Relaxed structures: GeO2

In GeO2, one Ge atom in 9 was replaced by Li, Mn or Te. All runs used one cell of 27 atoms, in which the atoms and the lattice relaxed.

Li substituting for Ge in GeO2 (P3121), 1 in 9, spin-polarized, relaxed in HSE06:
27
Lattice="4.9652 0.0737 5.5152 -2.547 4.573 5.6282 -2.7177 -4.7245 5.661" pbc="T T T"
Ge -1.173 2.125 3.682
O 0.471 1.982 4.204
O -2.116 2.57 5.087
O 0.34 -1.95 5.164
Ge -1.306 -2.176 5.763
O 3.174 -0.612 6.04
O -1.951 -0.586 6.165
O 1.318 1.375 6.843
O -1.394 -3.17 7.154
Ge 2.285 0.035 7.394
Ge -2.933 -0.143 7.532
O 1.179 -1.084 8.098
O -1.615 3.023 8.114
O 0.536 -3.797 8.452
O 3.395 0.619 8.602
O -1.929 0.315 8.902
Ge 1.232 -2.412 9.227
Ge -1.391 1.861 9.472
O 2.841 -2.716 9.836
O 0.303 1.766 9.834
O 0.357 -1.939 10.681
Ge -1.263 -2.237 11.182
Ge 1.224 2.401 11.178
O -1.99 -0.699 11.734
O 1.087 1.302 12.524
Li -3.253 -0.214 13.148
O 0.926 -1.296 13.62

Li substituting for Ge in GeO2 (P3121), 1 in 9, spin-polarized, relaxed in PBEsol:
27
Lattice="4.8395 0.0533 5.3781 -2.5249 4.3736 5.5122 -2.7361 -4.6297 5.6142" pbc="T T T"
Ge -1.13 2.003 3.703
O 0.367 -1.871 5.096
O -2.005 2.526 5.152
Ge -1.305 -2.137 5.616
O 3.054 -0.497 5.885
O -2.023 -0.567 5.997
O 1.187 1.434 6.825
O -1.455 -3.097 7.071
Li -0.721 4.141 7.085
Ge 2.127 0.033 7.282
Ge -2.981 -0.24 7.438
O 0.992 -1.163 7.86
O -1.762 2.813 7.901
O 0.351 -3.894 8.244
O 3.241 0.448 8.578
O -1.901 0.111 8.796
Ge 1.12 -2.488 9.006
Ge -1.366 1.728 9.232
O 2.769 -2.814 9.562
O 0.348 1.634 9.588
O -2.187 -2.752 9.741
O 0.368 -2.042 10.541
Ge 1.161 2.292 11.004
Ge -1.294 -2.078 11.1
O -1.94 -0.505 11.534
O 0.872 1.192 12.344
O 0.735 -1.424 13.369

Li substituting for Ge in GeO2 (P3121), 1 in 9, spin-polarized, relaxed in r2SCAN:
27
Lattice="4.8574 0.065 5.4298 -2.5194 4.3918 5.5611 -2.7108 -4.5896 5.6259" pbc="T T T"
Ge -1.141 2.022 3.717
O 0.524 1.886 4.165
O 0.361 -1.867 5.146
O -2.02 2.544 5.149
Ge -1.309 -2.113 5.654
O 3.064 -0.48 5.955
O -1.985 -0.54 6.056
O 1.208 1.437 6.86
O -1.487 -3.102 7.07
Ge 2.141 0.046 7.348
Ge -2.954 -0.185 7.466
O 1.029 -1.137 7.944
O -1.714 2.877 8.003
O 0.44 -3.871 8.319
O 3.244 0.498 8.626
O -1.892 0.194 8.821
Ge 1.157 -2.474 9.067
Ge -1.366 1.762 9.361
O 2.805 -2.732 9.635
O 0.34 1.695 9.685
O 0.396 -2.001 10.587
Ge -1.249 -2.092 11.122
Ge 1.18 2.353 11.075
O -1.898 -0.499 11.537
O 0.945 1.26 12.417
Li -3.314 -0.382 12.826
O 0.797 -1.349 13.462

Li substituting for Ge in GeO2 (P3121), 1 in 9, spin-polarized, relaxed in r2SCAN+rVV10:
27
Lattice="4.7691 0.0818 5.3598 -2.4936 4.2513 5.5231 -2.7395 -4.5006 5.6078" pbc="T T T"
Ge -1.123 1.93 3.724
O 0.544 1.779 4.14
O 0.342 -1.78 5.11
O -1.965 2.505 5.166
Ge -1.318 -2.077 5.613
O 2.96 -0.388 5.88
O -2.028 -0.516 5.999
O 1.125 1.478 6.846
O -1.526 -3.024 7.06
Ge 2.026 0.054 7.296
Ge -2.98 -0.229 7.436
O 0.914 -1.152 7.845
O -1.767 2.775 7.929
O 0.359 -3.891 8.229
O 3.132 0.426 8.599
O -1.887 0.109 8.776
Ge 1.075 -2.482 8.974
Ge -1.368 1.688 9.293
O 2.728 -2.734 9.538
O 0.342 1.63 9.589
O 0.355 -1.984 10.507
Ge 1.137 2.313 10.992
Ge -1.287 -2.017 11.058
O -1.906 -0.404 11.42
O 0.835 1.245 12.341
Li -3.398 -0.486 12.633
O 0.676 -1.367 13.355

Mn substituting for Ge in GeO2 (P3121), 1 in 9, spin-polarized, relaxed in HSE06:
27
Lattice="5.0636 -0.0833 5.7126 -2.5321 4.3466 5.65 -2.5192 -4.4907 5.7645" pbc="T T T"
Ge -1.163 1.997 3.774
O 0.468 1.731 4.319
O 0.492 -1.77 5.128
O -2.056 2.601 5.145
Ge -1.141 -2.024 5.667
O -1.777 -0.509 6.243
O 3.287 -0.606 6.274
O -1.171 -3.146 6.992
O 1.286 1.204 7.029
Ge -2.746 -0.108 7.637
Ge 2.285 -0.099 7.605
O -1.061 2.857 8.143
O 1.245 -1.375 8.175
O 3.293 0.377 8.945
O 0.707 -4.042 9.012
O -1.765 0.285 9.022
Ge 1.354 -2.489 9.514
Ge -1.097 1.812 9.526
O 2.998 -2.725 10.031
O 0.497 1.49 10.137
O 0.477 -1.913 10.909
Ge 1.401 2.2 11.444
Ge -1.155 -2.169 11.459
O -1.772 -0.607 11.973
O 1.341 1.159 12.84
Mn -2.81 -0.169 13.303
O 1.289 -1.492 13.884

Mn substituting for Ge in GeO2 (P3121), 1 in 9, spin-polarized, relaxed in PBEsol:
27
Lattice="5.0056 -0.0742 5.7377 -2.5006 4.2305 5.6776 -2.4899 -4.3609 5.7844" pbc="T T T"
Ge -1.133 1.917 3.796
O 0.524 1.642 4.303
O 0.543 -1.694 5.216
O -1.963 2.582 5.199
Ge -1.125 -1.961 5.684
O -1.761 -0.417 6.229
O 3.236 -0.484 6.253
O -1.23 -3.06 7.051
O 1.213 1.243 7.111
Ge 2.23 -0.088 7.64
Ge -2.728 -0.092 7.663
O 1.181 -1.399 8.162
O -1.134 2.804 8.173
O 3.236 0.287 9.036
O 0.694 -4.041 9.121
O -1.736 0.218 9.083
Ge 1.354 -2.458 9.561
Ge -1.071 1.765 9.586
O 3.029 -2.695 10.029
O 0.56 1.441 10.135
O 0.537 -1.816 10.984
Ge -1.127 -2.063 11.491
Ge 1.405 2.191 11.482
O -1.768 -0.475 11.945
O 1.276 1.195 12.927
Mn -2.76 -0.151 13.361
O 1.23 -1.485 13.897

Mn substituting for Ge in GeO2 (P3121), 1 in 9, spin-polarized, relaxed in r2SCAN:
27
Lattice="4.9929 -0.0906 5.6868 -2.4973 4.2678 5.6183 -2.4786 -4.4168 5.7405" pbc="T T T"
Ge -1.127 1.94 3.751
O 0.517 1.675 4.267
O -1.968 2.582 5.145
O 0.543 -1.732 5.152
Ge -1.112 -1.965 5.641
O 3.239 -0.545 6.212
O -1.752 -0.434 6.181
O -1.21 -3.056 6.996
O 1.222 1.206 7.029
Ge -2.732 -0.107 7.594
Ge 2.23 -0.109 7.57
O 1.19 -1.403 8.11
O -1.116 2.769 8.074
O 3.247 0.302 8.933
O 0.699 -4.055 9.01
O -1.752 0.217 9.007
Ge 1.352 -2.49 9.472
Ge -1.067 1.749 9.483
O 3.013 -2.715 9.957
O 0.552 1.443 10.041
O 0.529 -1.873 10.891
Ge -1.119 -2.117 11.411
Ge 1.401 2.175 11.381
O -1.746 -0.545 11.89
O 1.273 1.157 12.797
Mn -2.807 -0.175 13.241
O 1.234 -1.517 13.784

Mn substituting for Ge in GeO2 (P3121), 1 in 9, spin-polarized, relaxed in r2SCAN+rVV10:
27
Lattice="4.9387 -0.0947 5.6657 -2.4678 4.1843 5.591 -2.448 -4.3399 5.7203" pbc="T T T"
Ge -1.097 1.885 3.736
O 0.549 1.616 4.238
O -1.906 2.562 5.134
O 0.575 -1.692 5.159
Ge -1.089 -1.921 5.614
O -1.733 -0.385 6.134
O 3.199 -0.488 6.169
O -1.237 -2.984 6.989
O 1.178 1.208 7.025
Ge 2.187 -0.115 7.545
Ge -2.716 -0.107 7.557
O -1.154 2.698 8.026
O 1.152 -1.422 8.063
O 3.21 0.24 8.92
O 0.695 -4.057 9.001
O -1.729 0.164 8.977
Ge 1.351 -2.486 9.439
Ge -1.04 1.696 9.447
O 3.018 -2.708 9.904
O 0.59 1.399 9.973
O 0.564 -1.831 10.864
Ge 1.403 2.15 11.327
Ge -1.09 -2.065 11.369
O -1.724 -0.488 11.823
O 1.228 1.151 12.753
Mn -2.794 -0.182 13.189
O 1.197 -1.527 13.711

Te substituting for Ge in GeO2 (P3121), 1 in 9, relaxed in HSE06:
27
Lattice="5.0867 -0.1409 5.7619 -2.5229 4.47 5.6375 -2.4742 -4.6685 5.8087" pbc="T T T"
Ge -1.274 2.206 3.635
O 0.347 1.829 4.16
O 0.432 -1.824 4.846
O -2.155 2.745 5.032
Ge -1.122 -2.093 5.599
O -1.707 -0.56 6.221
O 3.382 -0.751 6.398
O 1.18 0.956 6.681
O -1.037 -3.19 6.915
O -3.137 1.489 7.382
Ge 2.228 -0.123 7.531
Ge -2.512 -0.112 7.699
Te -0.654 4.247 7.702
O 1.219 -1.368 8.204
O -0.015 2.571 8.6
O 3.113 0.581 8.848
O 0.721 -4.042 8.912
O -1.508 0.115 9.111
Ge 1.296 -2.503 9.523
Ge -0.881 1.617 9.749
O 2.917 -2.78 10.069
O 0.37 -2.002 10.911
O 0.329 1.109 10.906
Ge -1.256 -2.357 11.409
Ge 1.492 2.145 11.663
O -1.96 -0.894 12.081
O 1.358 -1.425 13.919

Te substituting for Ge in GeO2 (P3121), 1 in 9, relaxed in PBEsol:
27
Lattice="5.0183 -0.1445 5.7094 -2.5269 4.4391 5.616 -2.4635 -4.6194 5.7798" pbc="T T T"
Ge -1.295 2.201 3.595
O 0.358 1.806 4.049
O 0.465 -1.784 4.871
O -2.089 2.795 5.042
Ge -1.127 -2.058 5.578
O -1.708 -0.49 6.158
O 3.38 -0.674 6.343
O 1.068 0.926 6.583
O -1.159 -3.155 6.916
O -3.055 1.56 7.416
Ge 2.145 -0.123 7.454
Ge -2.512 -0.1 7.667
Te -0.72 4.172 7.665
O 1.12 -1.413 8.052
O -0.017 2.482 8.539
O 0.678 -4.065 8.92
O 2.943 0.564 8.855
O -1.539 0.039 9.133
Ge 1.252 -2.483 9.442
Ge -0.895 1.57 9.731
O 2.91 -2.736 9.921
O 0.377 -1.943 10.866
O 0.325 1.06 10.901
Ge -1.278 -2.307 11.307
Ge 1.474 2.164 11.611
O -1.968 -0.827 11.991
O 1.229 -1.403 13.762

Te substituting for Ge in GeO2 (P3121), 1 in 9, relaxed in r2SCAN:
27
Lattice="5.014 -0.1244 5.711 -2.503 4.4321 5.6138 -2.4644 -4.6137 5.768" pbc="T T T"
Ge -1.278 2.197 3.581
O 0.359 1.826 4.069
O 0.46 -1.805 4.866
O -2.099 2.765 5.008
Ge -1.12 -2.057 5.576
O -1.703 -0.5 6.155
O 3.326 -0.685 6.307
O 1.078 0.95 6.598
O -1.123 -3.128 6.922
Ge 2.147 -0.108 7.448
O -3.049 1.554 7.39
Ge -2.497 -0.089 7.654
Te -0.697 4.188 7.681
O 1.145 -1.379 8.09
O 0.007 2.511 8.562
O 3.005 0.582 8.797
O 0.68 -4.027 8.887
O -1.509 0.064 9.096
Ge 1.256 -2.471 9.448
Ge -0.867 1.57 9.722
O 2.895 -2.734 9.956
O 0.366 -1.949 10.857
O 0.349 1.062 10.881
Ge -1.281 -2.291 11.306
Ge 1.48 2.169 11.593
O -1.979 -0.829 11.992
O 1.255 -1.366 13.766

Te substituting for Ge in GeO2 (P3121), 1 in 9, relaxed in r2SCAN+rVV10:
27
Lattice="4.95 -0.1029 5.6639 -2.4799 4.3962 5.5911 -2.457 -4.5605 5.7253" pbc="T T T"
Ge -1.283 2.188 3.538
O 0.361 1.818 4.001
O 0.476 -1.78 4.86
O -2.056 2.779 4.981
Ge -1.116 -2.024 5.546
O -1.701 -0.459 6.096
O 3.277 -0.621 6.236
O 0.997 0.952 6.527
O -1.17 -3.074 6.907
Ge 2.079 -0.087 7.377
O -2.973 1.601 7.383
Ge -2.48 -0.068 7.608
Te -0.719 4.14 7.655
O 1.093 -1.38 7.997
O 0.028 2.47 8.521
O 2.911 0.595 8.746
O 0.642 -4.003 8.851
O -1.5 0.035 9.062
Ge 1.223 -2.441 9.378
Ge -0.85 1.54 9.686
O 2.869 -2.695 9.861
O 0.355 -1.906 10.794
O 0.361 1.044 10.854
Ge -1.303 -2.231 11.208
Ge 1.469 2.2 11.527
O -1.991 -0.772 11.909
O 1.175 -1.297 13.637
